Relaxed structures from a DFT study of interstitial As in GeSe (Pnma)

They can include metastable forms and reference structures, such as a clean host or a free molecule. Learned potentials proposed many of the starting structures, and made any amorphous part.

A periodic cell (AsGe24Se24, charge -3), relaxed in DD-RSH-CAM:
49
Lattice="0 -3.7969 -9.0978 0 -11.3908 0 -10.9665 0 -4.5489" pbc="T T T"
Ge -9.742 -10.52 -12.993
Ge -10.25 -14.311 -12.825
Ge -6.698 -12.152 -11.372
Se -9.343 -8.501 -11.389
Se -9.44 -12.358 -11.306
Se -9.561 -4.8 -11.28
Ge -7.01 -4.526 -11.044
Ge -6.775 -8.444 -10.699
Ge -1.499 -12.431 -9.565
Ge -1.486 -4.668 -9.603
Ge -1.387 -8.519 -9.431
Se -7.232 -6.422 -9.232
Se -7.085 -2.834 -9.21
Se -7.013 -10.276 -9.06
Se -3.93 -12.389 -8.973
Se -3.894 -4.903 -8.928
Se -3.829 -8.551 -8.818
Ge -9.543 -2.836 -8.734
Ge -9.67 -6.628 -8.551
Ge -9.408 -10.267 -8.513
Ge -4.382 -3 -7.404
Ge -4.105 -10.541 -7.16
Se -9.378 -12.339 -7.025
Ge -3.922 -6.781 -6.957
Se -9.415 -4.679 -6.963
Se -1.392 -6.563 -6.909
Se -1.52 -10.507 -6.832
Se -9.097 -8.341 -6.804
Ge -6.91 -4.733 -6.84
Se -1.709 -2.859 -6.729
Ge -6.674 -7.422 -6.279
Ge -6.998 -12.275 -6.152
Ge -0.67 -8.457 -5.331
Ge -1.105 -12.344 -5.141
Ge -1.181 -4.721 -5.097
Se -3.238 -8.365 -4.668
Se -7.225 -2.935 -4.691
Se -3.654 -12.565 -4.61
Se -7.825 -10.513 -4.626
Se -3.685 -4.811 -4.495
As -5.495 -9.496 -4.438
Se -7.23 -6.506 -4.049
Ge -9.638 -2.84 -4.043
Ge -4 -6.778 -2.959
Ge -4.099 -2.909 -2.847
Ge -4.499 -11.107 -2.739
Se -1.988 -10.432 -2.215
Se -1.661 -2.892 -2.096
Se -1.655 -6.618 -2.027

A periodic cell (AsGe24Se24, charge -2, net moment 1 μB), relaxed in DD-RSH-CAM:
49
Lattice="0 -3.7969 -9.0978 0 -11.3908 0 -10.9665 0 -4.5489" pbc="T T T"
Ge -9.859 -10.54 -12.944
Ge -10.21 -14.297 -12.795
Ge -6.761 -12.115 -11.439
Se -9.372 -8.49 -11.423
Se -9.501 -4.833 -11.269
Se -9.455 -12.364 -11.244
Ge -6.965 -4.604 -10.922
Ge -6.802 -8.428 -10.748
Ge -1.449 -4.673 -9.686
Ge -1.477 -12.457 -9.625
Ge -1.385 -8.533 -9.431
Se -7.027 -10.368 -9.219
Se -7.191 -6.527 -9.137
Se -7.141 -2.879 -9.095
Se -3.901 -12.424 -9.008
Se -3.856 -4.856 -9.023
Se -3.824 -8.568 -8.821
Ge -9.426 -10.322 -8.556
Ge -9.609 -2.883 -8.643
Ge -9.618 -6.697 -8.459
Ge -4.231 -2.97 -7.422
Ge -4.089 -10.561 -7.162
Ge -3.906 -6.718 -7.052
Se -9.375 -12.325 -7.001
Se -1.384 -6.516 -6.938
Se -9.402 -4.732 -6.854
Se -1.523 -10.513 -6.795
Se -9.042 -8.492 -6.766
Ge -6.887 -4.526 -6.765
Se -1.691 -2.852 -6.686
Ge -6.645 -7.508 -6.267
Ge -6.975 -12.218 -6.16
Ge -0.66 -8.427 -5.349
Ge -1.2 -12.308 -5.052
Ge -1.238 -4.746 -5.05
As -5.517 -9.364 -4.699
Se -3.21 -8.315 -4.687
Se -7.188 -2.892 -4.717
Se -3.742 -12.534 -4.569
Se -3.74 -4.798 -4.486
Se -7.716 -10.609 -4.434
Se -7.343 -6.481 -4.11
Ge -9.646 -2.826 -4.069
Ge -4.01 -6.783 -2.957
Ge -4.552 -10.89 -2.843
Ge -4.113 -2.928 -2.818
Se -1.983 -10.429 -2.301
Se -1.654 -2.926 -2.123
Se -1.654 -6.621 -2.035

A periodic cell (AsGe24Se24, charge -3), relaxed in DD-RSH-CAM:
49
Lattice="0 -3.7969 -9.0978 0 -11.3908 0 -10.9665 0 -4.5489" pbc="T T T"
Ge -9.417 -10.189 -12.969
Ge -9.415 -14.092 -12.897
Se -8.842 -12.121 -11.362
Se -8.71 -8.334 -11.431
Se -8.708 -4.631 -11.381
Ge -6.148 -4.852 -10.684
Ge -6.396 -12.242 -10.57
Ge -6.106 -8.416 -10.539
Ge -1.476 -5.148 -9.396
Se -6.729 -10.327 -8.963
Se -3.799 -8.797 -9.036
Ge -1.488 -12.726 -8.916
Se -6.944 -6.519 -8.87
Se -3.948 -5.008 -8.909
Se -7.073 -2.639 -8.898
Se -3.975 -12.623 -8.767
Ge -9.489 -6.31 -8.776
Ge -9.611 -2.546 -8.755
Ge -9.52 -10.094 -8.632
Se -1.361 -6.963 -7.374
Ge -3.951 -10.633 -7.178
Ge -3.901 -6.918 -7.211
Ge -4.066 -3.193 -7.081
Se -1.51 -3.194 -7.053
Se -9.448 -12.041 -7.002
Se -1.415 -10.815 -7.029
Se -9.502 -4.454 -6.997
Se -9.462 -8.206 -6.938
Ge -6.948 -12.136 -6.646
Ge -6.965 -8.273 -6.568
Ge -6.953 -4.456 -6.585
Ge -1.201 -5.548 -5.3
Ge -1.48 -12.455 -5.102
Se -4.007 -12.428 -4.781
Se -7.163 -10.209 -4.816
Se -7.087 -6.392 -4.832
Se -3.638 -5.016 -4.826
Se -7.076 -2.608 -4.818
Se -4.09 -8.583 -4.678
Ge -1.73 -7.902 -4.22
Ge -9.393 -2.688 -3.906
As -1.091 -10.255 -3.777
Ge -4.759 -10.538 -3.139
Ge -4.714 -6.58 -3.147
Ge -4.663 -2.974 -3.1
Se -2.152 -2.988 -2.271
Se -2.365 -7.05 -2.019
Se -2.484 -10.647 -1.917
Ge -1.453 -4.901 -0.846
